Relaxed structures: YScO3

The amount of Fe in YScO3 was varied, by putting it in place of one Sc atom in cells of 40 and 20 atoms. In each cell the atoms and the lattice relaxed.

YScO3 (Pnma), relaxed in HSEsol:
{"group": "Pnma", "cell": {"a": 5.659, "b": 7.837, "c": 5.373}, "sites": [["O", "4c", 0.0571, 0.75, 0.1295], ["O", "8d", 0.1946, 0.5681, 0.6919], ["Sc", "4a", 0, 0, 0], ["Y", "4c", 0.0632, 0.25, 0.4796]]}

Fe substituting for Sc in YScO3 (Pnma), 12.5% Fe, spin-polarized, relaxed in HSE06:
40
Lattice="-5.6811 -0.0067 -5.3958 5.679 0.0176 -5.3936 -0.0168 -7.8828 0.008" pbc="T T T"
O 0.293 -1.926 -10.119
O -1.103 -7.384 -9.158
O -1.113 -4.478 -9.125
Y 0.339 -5.928 -8.223
Y -0.358 -1.947 -7.997
O -3.169 -5.913 -7.397
O 2.5 -5.903 -7.395
O 1.1 -3.373 -7.05
O 1.109 -0.523 -7.056
O -1.752 -3.386 -6.42
O 3.946 -3.385 -6.43
O -1.738 -0.521 -6.434
O 3.968 -0.486 -6.406
O -0.346 -5.91 -6.106
Y 2.485 -1.953 -5.496
Y -3.219 -1.934 -5.497
Sc -0.009 -3.936 -5.391
Sc -0.001 0.005 -5.395
Y -2.504 -5.918 -5.285
Y 3.2 -5.938 -5.285
O 0.327 -1.962 -4.676
O -3.987 -7.386 -4.376
O -3.964 -4.487 -4.351
O 1.733 -4.486 -4.361
O 1.719 -7.351 -4.348
O -1.128 -7.349 -3.725
O -1.119 -4.499 -3.731
O -2.519 -1.969 -3.386
O 3.15 -1.959 -3.385
Y 0.339 -5.925 -2.784
Sc -2.849 -3.945 -2.694
Sc 2.831 -3.933 -2.693
Sc -2.841 -0.003 -2.698
Sc 2.84 0.009 -2.697
Y -0.358 -1.944 -2.558
O 1.094 -3.393 -1.656
O 1.084 -0.488 -1.624
O -0.312 -5.945 -0.662
Sc -0.008 -3.941 0.004
Fe 0 0 0

Fe substituting for Sc in YScO3 (Pnma), 12.5% Fe, spin-polarized, relaxed in PBEsol:
40
Lattice="-5.6742 -0.0069 -5.3735 5.6711 0.0201 -5.3702 -0.0189 -7.8363 0.0097" pbc="T T T"
O 0.284 -1.917 -10.074
O -1.103 -7.343 -9.11
O -1.113 -4.455 -9.083
Y 0.346 -5.895 -8.19
Y -0.369 -1.934 -7.962
O -3.164 -5.876 -7.361
O 2.498 -5.865 -7.359
O 1.096 -3.349 -7.022
O 1.1 -0.515 -7.034
O -1.752 -3.362 -6.389
O 3.938 -3.359 -6.4
O -1.741 -0.513 -6.399
O 3.954 -0.476 -6.373
O -0.343 -5.873 -6.082
Y -3.229 -1.918 -5.474
Y 2.47 -1.939 -5.473
Sc -0.011 -3.912 -5.367
Sc -0.002 0.007 -5.372
Y -2.492 -5.884 -5.261
Y 3.207 -5.905 -5.26
O 0.321 -1.95 -4.652
O -3.976 -7.347 -4.361
O 1.719 -7.31 -4.335
O -3.96 -4.464 -4.334
O 1.73 -4.461 -4.345
O -1.122 -7.308 -3.7
O -1.118 -4.474 -3.712
O -2.52 -1.958 -3.375
O 3.142 -1.947 -3.373
Y 0.347 -5.889 -2.772
Sc -2.847 -3.922 -2.682
Sc 2.826 -3.908 -2.68
Sc -2.837 -0.003 -2.687
Sc 2.836 0.01 -2.685
Y -0.368 -1.928 -2.544
O 1.091 -3.368 -1.651
O 1.081 -0.48 -1.624
O -0.306 -5.906 -0.66
Sc -0.009 -3.918 0.005
Fe 0 0 0

Fe substituting for Sc in YScO3 (Pnma), 12.5% Fe, spin-polarized, relaxed in r2SCAN:
40
Lattice="-5.7016 -0.007 -5.4041 5.6991 0.0175 -5.4015 -0.017 -7.8769 0.0077" pbc="T T T"
O 0.286 -1.925 -10.14
O -1.103 -7.386 -9.165
O -1.113 -4.47 -9.132
Y 0.347 -5.925 -8.234
Y -0.367 -1.946 -8.013
O -3.175 -5.909 -7.411
O 2.514 -5.898 -7.408
O 1.099 -3.375 -7.067
O 1.107 -0.517 -7.074
O -1.763 -3.389 -6.423
O 3.955 -3.389 -6.434
O -1.749 -0.515 -6.436
O 3.977 -0.479 -6.409
O -0.341 -5.905 -6.113
Y 2.487 -1.953 -5.501
Y -3.239 -1.932 -5.502
Sc -0.01 -3.933 -5.399
Sc -0.001 0.005 -5.403
Y -2.506 -5.914 -5.296
Y 3.219 -5.935 -5.296
O 0.322 -1.961 -4.685
O -3.996 -7.387 -4.389
O 1.729 -7.351 -4.362
O -3.974 -4.477 -4.364
O 1.744 -4.477 -4.374
O -1.126 -7.35 -3.724
O -1.119 -4.491 -3.731
O -2.534 -1.968 -3.39
O 3.155 -1.958 -3.387
Y 0.347 -5.921 -2.785
Sc -2.859 -3.942 -2.698
Sc 2.841 -3.93 -2.697
Sc -2.851 -0.003 -2.702
Sc 2.85 0.009 -2.701
Y -0.366 -1.941 -2.564
O 1.093 -3.397 -1.666
O 1.084 -0.481 -1.633
O -0.305 -5.941 -0.658
Sc -0.009 -3.938 0.004
Fe 0 0 0

Fe substituting for Sc in YScO3 (Pnma), 12.5% Fe, spin-polarized, relaxed in HSEsol:
40
Lattice="-5.6473 -0.0066 -5.3564 5.645 0.0169 -5.3539 -0.0164 -7.8033 0.0076" pbc="T T T"
O 0.284 -1.905 -10.052
O -1.095 -7.316 -9.089
O -1.106 -4.43 -9.056
Y 0.343 -5.87 -8.164
Y -0.364 -1.928 -7.94
O -3.145 -5.853 -7.344
O 2.488 -5.844 -7.343
O 1.093 -3.34 -7
O 1.1 -0.515 -7.008
O -1.742 -3.353 -6.371
O 3.921 -3.355 -6.381
O -1.729 -0.513 -6.383
O 3.943 -0.476 -6.356
O -0.34 -5.85 -6.06
Y -3.208 -1.914 -5.456
Y 2.463 -1.934 -5.457
Sc -0.009 -3.897 -5.351
Sc -0.001 0.005 -5.355
Y -2.482 -5.859 -5.246
Y 3.189 -5.879 -5.246
O 0.322 -1.943 -4.642
O -3.962 -7.317 -4.347
O 1.71 -7.28 -4.319
O -3.94 -4.438 -4.321
O 1.723 -4.44 -4.331
O -1.119 -7.278 -3.695
O -1.112 -4.453 -3.702
O -2.507 -1.949 -3.36
O 3.127 -1.94 -3.358
Y 0.345 -5.865 -2.763
Sc -2.832 -3.905 -2.674
Sc 2.814 -3.893 -2.673
Sc -2.824 -0.003 -2.678
Sc 2.823 0.008 -2.677
Y -0.362 -1.923 -2.539
O 1.087 -3.363 -1.647
O 1.076 -0.477 -1.614
O -0.302 -5.888 -0.651
Sc -0.008 -3.902 0.004
Fe 0 0 0

Fe substituting for Sc in YScO3 (Pnma), 25% Fe, spin-polarized, relaxed in HSE06:
20
Lattice="0.0023 -0.0105 5.3753 5.6657 0.0237 0.0024 0.0329 7.8553 -0.0153" pbc="T T T"
Fe 0 0 0
Sc 0.016 3.928 -0.008
Y 3.212 1.933 0.097
O 0.326 5.928 0.67
O 1.707 0.491 1.013
O 1.744 3.38 1.023
O 4.579 0.502 1.62
O 4.578 3.382 1.648
O 3.17 5.906 1.999
Y 0.362 1.92 2.562
Sc 2.834 0.007 2.689
Sc 2.85 3.934 2.681
Y 5.339 5.948 2.8
O 2.531 1.963 3.363
O 1.123 4.487 3.715
O 1.122 7.367 3.742
O 3.957 4.489 4.339
O 3.994 7.377 4.349
O 5.375 1.94 4.692
Y 2.489 5.935 5.265

Fe substituting for Sc in YScO3 (Pnma), 25% Fe, spin-polarized, relaxed in PBEsol:
20
Lattice="0.0034 -0.0135 5.351 5.6603 0.0267 0.0036 0.0372 7.8118 -0.0197" pbc="T T T"
Fe 0 0 0
Sc 0.019 3.906 -0.01
Y 3.225 1.918 0.097
O 0.322 5.891 0.668
O 1.716 0.482 1.001
O 1.744 3.353 1.016
O 4.58 0.494 1.624
O 4.575 3.356 1.639
O 3.168 5.872 1.982
Y 0.375 1.905 2.545
Sc 2.832 0.007 2.677
Sc 2.85 3.913 2.667
Y 5.326 5.92 2.79
O 2.533 1.953 3.353
O 1.126 4.469 3.695
O 1.121 7.331 3.711
O 3.957 4.472 4.319
O 3.985 7.343 4.334
O 5.378 1.934 4.667
Y 2.476 5.907 5.237

Fe substituting for Sc in YScO3 (Pnma), 25% Fe, spin-polarized, relaxed in r2SCAN:
20
Lattice="0.0026 -0.0103 5.3828 5.6862 0.0239 0.0028 0.0333 7.8506 -0.0152" pbc="T T T"
Fe 0 0 0
Sc 0.017 3.925 -0.008
Y 3.232 1.932 0.095
O 0.32 5.925 0.667
O 1.719 0.485 1.008
O 1.755 3.383 1.019
O 4.601 0.495 1.63
O 4.599 3.384 1.656
O 3.176 5.902 2.004
Y 0.37 1.918 2.568
Sc 2.844 0.007 2.693
Sc 2.861 3.932 2.685
Y 5.352 5.946 2.802
O 2.546 1.963 3.367
O 1.123 4.48 3.714
O 1.122 7.369 3.74
O 3.967 4.481 4.352
O 4.003 7.379 4.362
O 5.402 1.939 4.703
Y 2.49 5.932 5.275

Fe substituting for Sc in YScO3 (Pnma), 25% Fe, spin-polarized, relaxed in HSEsol:
20
Lattice="0.0023 -0.01 5.3354 5.6314 0.0229 0.0024 0.0319 7.7767 -0.0147" pbc="T T T"
Fe 0 0 0
Sc 0.016 3.888 -0.007
Y 3.2 1.913 0.097
O 0.317 5.871 0.66
O 1.698 0.481 1.002
O 1.733 3.348 1.014
O 4.553 0.491 1.611
O 4.55 3.349 1.638
O 3.147 5.846 1.986
Y 0.366 1.9 2.544
Sc 2.817 0.006 2.669
Sc 2.833 3.895 2.662
Y 5.3 5.89 2.779
O 2.519 1.944 3.337
O 1.115 4.441 3.686
O 1.112 7.299 3.712
O 3.932 4.441 4.309
O 3.968 7.308 4.321
O 5.349 1.919 4.663
Y 2.466 5.877 5.226
